Relaxed structures: Ge3Si

One point defect at a time was put into Ge3Si: Si vacancy; Ge vacancy; Ge interstitial. The perfect cell has 64 atoms. Its lattice was held, and the atoms relaxed.

Ge3Si (R-3), relaxed in r2SCAN:
{"group": "R-3", "cell": {"a": 9.711, "c": 5.98}, "sites": [["Ge", "18f", 0.0317, 0.2629, 0.7624], ["Si", "6c", 0, 0, 0.3066]]}

Ge3Si (R-3), relaxed in PBEsol:
{"group": "R-3", "cell": {"a": 9.656, "c": 5.957}, "sites": [["Ge", "18f", 0.029, 0.2614, 0.7616], ["Si", "6c", 0, 0, 0.3048]]}

A neutral Si vacancy in Ge3Si (R-3), 64-atom cell, relaxed in r2SCAN:
{"group": "R-3", "cell": {"a": 19.421, "c": 11.961}, "sites": [["Ge", "18f", 0.0138, 0.8902, 0.1158], ["Ge", "18f", 0.0145, 0.3844, 0.6317], ["Ge", "18f", 0.0162, 0.8852, 0.6322], ["Ge", "18f", 0.0167, 0.3849, 0.1332], ["Ge", "18f", 0.0365, 0.8195, 0.463], ["Ge", "18f", 0.0369, 0.8164, 0.9641], ["Ge", "18f", 0.0475, 0.198, 0.7099], ["Ge", "18f", 0.0506, 0.1983, 0.1987], ["Si", "3a", 0, 0, 0], ["Si", "6c", 0, 0, 0.4033], ["Si", "18f", 0.0015, 0.5012, 0.9028], ["Si", "18f", 0.0027, 0.5006, 0.4035]]}

A neutral Si vacancy in Ge3Si (R-3), 64-atom cell, relaxed in PBEsol:
{"group": "R-3", "cell": {"a": 19.312, "c": 11.915}, "sites": [["Ge", "18f", 0.012, 0.8914, 0.116], ["Ge", "18f", 0.0132, 0.3842, 0.6316], ["Ge", "18f", 0.0154, 0.8846, 0.6316], ["Ge", "18f", 0.0158, 0.3843, 0.1333], ["Ge", "18f", 0.0373, 0.8207, 0.4623], ["Ge", "18f", 0.0374, 0.8176, 0.9652], ["Ge", "18f", 0.0462, 0.1979, 0.7109], ["Ge", "18f", 0.05, 0.1983, 0.1985], ["Si", "3a", 0, 0, 0], ["Si", "6c", 0, 0, 0.4027], ["Si", "18f", 0.0019, 0.5014, 0.9019], ["Si", "18f", 0.0032, 0.5005, 0.4026]]}

A neutral Ge vacancy in Ge3Si (R-3), 64-atom cell, relaxed in r2SCAN:
63
Lattice="9.7106 5.6064 3.9869 -9.7106 5.6064 3.9869 0 -11.2128 3.9869" pbc="T T T"
Ge -0.997 -2.191 1.445
Ge 2.405 0.352 1.446
Ge -1.414 1.955 1.428
Si 0.011 0.022 1.85
Ge 2.443 4.213 2.997
Ge -0.939 -7.816 3.435
Ge 3.906 0.558 3.436
Ge -2.433 3.085 3.409
Ge 7.153 3.059 3.438
Ge -6.278 4.783 3.426
Ge -1.403 -3.673 3.451
Si 4.679 2.837 3.724
Si -4.851 2.814 3.797
Si 0.06 -5.632 3.918
Si 0.055 0.098 4.173
Ge 1.14 2.323 4.509
Ge 1.428 -1.897 4.557
Ge -2.38 -0.217 4.56
Ge 2.544 -8.52 4.701
Ge 2.344 5.734 5.28
Ge -5.77 -5.008 5.418
Ge 7.267 -2.569 5.42
Ge -2.427 -2.503 5.413
Ge 3.459 -0.888 5.425
Ge -6.26 -0.831 5.374
Ge -0.892 3.406 5.362
Ge -1.44 7.582 5.445
Ge 3.747 -5.11 5.473
Si 4.833 -2.883 5.807
Si -4.833 -2.777 5.816
Si -0.019 5.64 5.836
Si -4.855 2.8 6.121
Si 4.828 2.846 6.062
Si 0.209 -5.623 6.255
Ge -2.265 -5.845 6.542
Ge 0.982 -3.343 6.544
Ge 6.291 0.888 6.53
Ge -3.859 5.007 6.536
Ge 5.824 5.031 6.546
Ge -8.653 -3.383 6.645
Ge -3.429 0.868 6.584
Ge -7.259 2.561 6.556
Ge 2.464 2.551 6.601
Ge 3.828 6.206 7.324
Ge -0.963 -2.185 7.431
Ge -7.286 0.269 7.367
Ge 2.436 0.26 7.413
Ge -1.394 1.953 7.384
Si 0.032 0.022 7.848
Si -4.804 -2.819 8.132
Si 4.878 -2.808 8.129
Si 0.011 5.598 8.153
Ge -3.383 -4.762 8.522
Ge 2.483 -3.138 8.534
Ge 5.884 -0.594 8.536
Ge 6.301 -4.741 8.553
Ge -3.931 -0.585 8.606
Ge 1.438 3.652 8.594
Ge -2.396 5.324 8.556
Ge 0.947 7.828 8.551
Si 0.029 0.007 10.172
Ge 1.453 -1.965 10.541
Ge -2.389 -0.264 10.559

A neutral Ge vacancy in Ge3Si (R-3), 64-atom cell, relaxed in PBEsol:
63
Lattice="9.656 5.5749 3.9715 -9.656 5.5749 3.9715 0 -11.1498 3.9715" pbc="T T T"
Ge -1.016 -2.176 1.448
Ge 2.388 0.347 1.443
Ge -1.393 1.948 1.424
Si 0.007 0.013 1.837
Ge 2.43 4.19 2.985
Ge -0.946 -7.766 3.42
Ge -1.377 -3.654 3.449
Ge 3.876 0.577 3.429
Ge 7.1 3.02 3.437
Ge -2.426 3.053 3.397
Ge -6.23 4.77 3.422
Si 4.636 2.862 3.673
Si -4.83 2.799 3.77
Si 0.064 -5.606 3.92
Si 0.053 0.106 4.172
Ge 1.154 2.309 4.444
Ge 1.4 -1.892 4.537
Ge -2.366 -0.191 4.541
Ge 2.498 -8.432 4.698
Ge 2.362 5.662 5.244
Ge -0.888 3.394 5.334
Ge -5.745 -4.97 5.4
Ge 7.226 -2.579 5.401
Ge -2.416 -2.5 5.398
Ge 3.46 -0.878 5.406
Ge -6.21 -0.811 5.356
Ge -1.418 7.551 5.435
Ge 3.705 -5.079 5.498
Si 4.807 -2.876 5.77
Si -4.81 -2.756 5.795
Si -0.002 5.613 5.79
Si 4.796 2.836 6.023
Si -4.833 2.782 6.107
Si 0.224 -5.632 6.269
Ge -2.24 -5.79 6.506
Ge 0.983 -3.347 6.513
Ge 6.237 0.885 6.493
Ge -7.224 2.56 6.53
Ge -3.826 4.971 6.504
Ge 5.806 4.996 6.522
Ge -8.58 -3.38 6.62
Ge -3.428 0.851 6.564
Ge 2.441 2.552 6.558
Ge -1.368 1.954 7.35
Ge 3.784 6.185 7.294
Ge -0.97 -2.166 7.41
Ge 2.428 0.244 7.384
Ge -7.237 0.252 7.356
Si 0.037 0.022 7.807
Si -4.794 -2.808 8.124
Si 4.853 -2.783 8.105
Si 0.014 5.561 8.119
Ge -3.378 -4.746 8.479
Ge 6.253 -4.718 8.518
Ge 2.472 -3.117 8.5
Ge 5.876 -0.594 8.494
Ge -2.38 5.305 8.515
Ge 0.95 7.774 8.514
Ge -3.908 -0.589 8.58
Ge 1.414 3.616 8.558
Si 0.034 0.006 10.144
Ge 1.435 -1.965 10.492
Ge -2.37 -0.249 10.516

A neutral Ge interstitial in Ge3Si (R-3), 64-atom cell, relaxed in r2SCAN (doubtful: the cell, or its vacuum, may be too small for this result):
65
Lattice="9.7106 5.6064 3.9869 -9.7106 5.6064 3.9869 0 -11.2128 3.9869" pbc="T T T"
Ge -0.997 -2.193 1.411
Ge 2.398 0.226 1.418
Ge -1.422 1.949 1.432
Si -0.003 0.005 1.806
Si -0.007 -5.632 3.258
Ge -1.467 -3.653 3.38
Ge 3.9 0.56 3.396
Ge -2.433 3.09 3.429
Ge -6.31 4.71 3.397
Ge 3.361 4.722 3.429
Ge -5.767 0.6 3.454
Ge 7.183 3.087 3.46
Si -4.831 2.816 3.831
Si 4.797 2.788 3.838
Ge -0.045 5.571 3.979
Si -0.024 0.022 4.12
Ge 1.426 -1.898 4.499
Ge 0.932 2.235 4.527
Ge -2.402 -0.311 4.56
Ge -5.848 -5.036 5.404
Ge 3.847 -5.044 5.421
Ge -2.444 -2.59 5.422
Ge 7.216 -2.601 5.399
Ge -6.244 -0.888 5.397
Ge 3.427 -0.873 5.403
Ge -0.998 3.382 5.522
Ge 2.392 5.824 5.515
Ge -1.416 7.54 5.521
Si -0.001 -5.629 5.616
Si -4.838 -2.848 5.792
Si 4.817 -2.841 5.795
Si -4.834 2.79 6.146
Si 4.822 2.799 6.153
Si 0.001 5.585 6.329
Ge 1.403 -7.587 6.426
Ge -2.409 -5.876 6.422
Ge 0.982 -3.433 6.426
Ge -3.443 0.823 6.538
Ge 6.229 0.84 6.543
Ge 2.428 2.539 6.522
Ge -7.233 2.551 6.545
Ge -3.858 4.99 6.519
Ge 5.834 4.987 6.54
Ge -0.948 -2.285 7.417
Ge 8.72 -2.279 7.366
Ge -7.274 0.25 7.366
Ge 2.388 0.26 7.383
Ge -1.443 1.845 7.448
Si 0.009 -0.073 7.823
Si 4.812 -2.866 8.11
Si -4.815 -2.838 8.108
Ge -3.375 -4.772 8.512
Ge 6.292 -4.76 8.545
Ge -7.203 -3.135 8.486
Ge 2.418 -3.145 8.513
Ge -3.911 -0.612 8.543
Ge 5.749 -0.649 8.482
Ge 1.453 3.603 8.564
Ge -2.451 5.306 8.562
Ge 0.976 7.834 8.564
Si -0.008 5.58 8.686
Si -0.012 -0.057 10.138
Ge 1.407 -2.002 10.508
Ge -2.413 -0.276 10.525
Ge 0.982 2.14 10.532

A neutral Ge interstitial in Ge3Si (R-3), 64-atom cell, relaxed in PBEsol (doubtful: the cell, or its vacuum, may be too small for this result):
65
Lattice="9.656 5.5749 3.9715 -9.656 5.5749 3.9715 0 -11.1498 3.9715" pbc="T T T"
Ge -1.021 -2.168 1.405
Ge 2.383 0.175 1.421
Ge -1.384 1.97 1.452
Si -0.007 0.007 1.774
Si -0.008 -5.601 3.206
Ge -1.44 -3.627 3.375
Ge -5.719 0.617 3.441
Ge 3.879 0.562 3.376
Ge -2.402 3.093 3.438
Ge 7.119 3.072 3.443
Ge -6.268 4.679 3.377
Ge 3.316 4.704 3.437
Si -4.784 2.814 3.822
Si 4.749 2.781 3.822
Ge -0.013 5.55 3.962
Si -0.028 0.046 4.104
Ge 1.409 -1.862 4.484
Ge -2.384 -0.309 4.548
Ge 0.921 2.249 4.489
Ge -5.859 -4.983 5.393
Ge 3.783 -5.004 5.423
Ge -2.42 -2.62 5.424
Ge 7.182 -2.619 5.377
Ge -6.185 -0.863 5.376
Ge 3.452 -0.843 5.392
Ge -1.022 3.4 5.541
Ge 2.361 5.75 5.537
Ge -1.367 7.501 5.541
Si -0.008 -5.599 5.552
Si -4.809 -2.83 5.746
Si 4.791 -2.829 5.746
Si -4.808 2.777 6.151
Si 4.792 2.779 6.151
Si -0.006 5.551 6.344
Ge 1.347 -7.552 6.358
Ge -2.376 -5.799 6.356
Ge 1.001 -3.447 6.359
Ge -3.467 0.791 6.504
Ge 6.169 0.814 6.52
Ge -7.199 2.568 6.521
Ge 2.404 2.567 6.474
Ge 5.842 4.932 6.505
Ge -3.794 4.95 6.473
Ge 8.656 -2.253 7.346
Ge -7.238 0.229 7.347
Ge 2.368 0.256 7.348
Ge -0.942 -2.297 7.411
Ge -1.425 1.811 7.414
Si 0.012 -0.096 7.793
Si 4.768 -2.865 8.075
Si -4.765 -2.832 8.076
Ge -3.333 -4.756 8.458
Ge 6.253 -4.728 8.52
Ge -7.135 -3.121 8.455
Ge 2.386 -3.142 8.458
Ge 5.702 -0.667 8.454
Ge -3.89 -0.615 8.519
Ge 1.426 3.577 8.522
Ge -2.433 5.295 8.523
Ge 0.985 7.777 8.522
Si -0.008 5.549 8.69
Si -0.008 -0.058 10.123
Ge 1.369 -2.02 10.445
Ge -2.398 -0.224 10.476
Ge 1.006 2.117 10.491
